Relaxed structures: Ga5As3Sb2

Biaxial strain was applied to Ga5As3Sb2 in the (0001) plane. Positive strain is tensile. Indices refer to the conventional cell of the ordered crystal (R3m). On the cubic axes of the simpler crystal in which As and Sb aren't told apart, (0001) is of the type {111}. The atoms and the rest of the lattice relaxed, so that the only stress is the imposed one.

Ga5As3Sb2 (R3m), -1% biaxial strain in the (0001) plane, relaxed in PBE (VASP):
{"group": "R3m", "cell": {"a": 4.162, "c": 51.699}, "sites": [["As", "3a", 0, 0, 0.4514], ["As", "3a", 0, 0, 0.6499], ["As", "3a", 0, 0, 0.8484], ["Ga", "3a", 0, 0, 0.1971], ["Ga", "3a", 0, 0, 0.4034], ["Ga", "3a", 0, 0, 0.6018], ["Ga", "3a", 0, 0, 0.8001], ["Ga", "3a", 0, 0, 0.9985], ["Sb", "3a", 0, 0, 0.0505], ["Sb", "3a", 0, 0, 0.249]]}

Ga5As3Sb2 (R3m), -0.5% biaxial strain in the (0001) plane, relaxed in PBE (VASP):
{"group": "R3m", "cell": {"a": 4.183, "c": 51.584}, "sites": [["As", "3a", 0, 0, 0.1516], ["As", "3a", 0, 0, 0.3501], ["As", "3a", 0, 0, 0.5486], ["Ga", "3a", 0, 0, 0.0015], ["Ga", "3a", 0, 0, 0.2], ["Ga", "3a", 0, 0, 0.3982], ["Ga", "3a", 0, 0, 0.5967], ["Ga", "3a", 0, 0, 0.803], ["Sb", "3a", 0, 0, 0.7509], ["Sb", "3a", 0, 0, 0.9494]]}

Ga5As3Sb2 (R3m), +0.5% biaxial strain in the (0001) plane, relaxed in PBE (VASP):
{"group": "R3m", "cell": {"a": 4.225, "c": 51.345}, "sites": [["As", "3a", 0, 0, 0.1514], ["As", "3a", 0, 0, 0.35], ["As", "3a", 0, 0, 0.5484], ["Ga", "3a", 0, 0, 0.0016], ["Ga", "3a", 0, 0, 0.2001], ["Ga", "3a", 0, 0, 0.3984], ["Ga", "3a", 0, 0, 0.5968], ["Ga", "3a", 0, 0, 0.8031], ["Sb", "3a", 0, 0, 0.7508], ["Sb", "3a", 0, 0, 0.9492]]}

Ga5As3Sb2 (R3m), +1% biaxial strain in the (0001) plane, relaxed in PBE (VASP):
{"group": "R3m", "cell": {"a": 4.246, "c": 51.223}, "sites": [["As", "3a", 0, 0, 0.4516], ["As", "3a", 0, 0, 0.65], ["As", "3a", 0, 0, 0.8486], ["Ga", "3a", 0, 0, 0.1967], ["Ga", "3a", 0, 0, 0.4031], ["Ga", "3a", 0, 0, 0.6015], ["Ga", "3a", 0, 0, 0.7998], ["Ga", "3a", 0, 0, 0.9984], ["Sb", "3a", 0, 0, 0.0509], ["Sb", "3a", 0, 0, 0.2493]]}

Ga5As3Sb2 (R3m), +1% biaxial strain in the (0001) plane, other dimensions held, relaxed in PBE (VASP):
{"group": "R3m", "cell": {"a": 4.246, "c": 51.466}, "sites": [["As", "3a", 0, 0, 0.4516], ["As", "3a", 0, 0, 0.65], ["As", "3a", 0, 0, 0.8486], ["Ga", "3a", 0, 0, 0.1968], ["Ga", "3a", 0, 0, 0.4032], ["Ga", "3a", 0, 0, 0.6015], ["Ga", "3a", 0, 0, 0.7999], ["Ga", "3a", 0, 0, 0.9984], ["Sb", "3a", 0, 0, 0.0508], ["Sb", "3a", 0, 0, 0.2493]]}
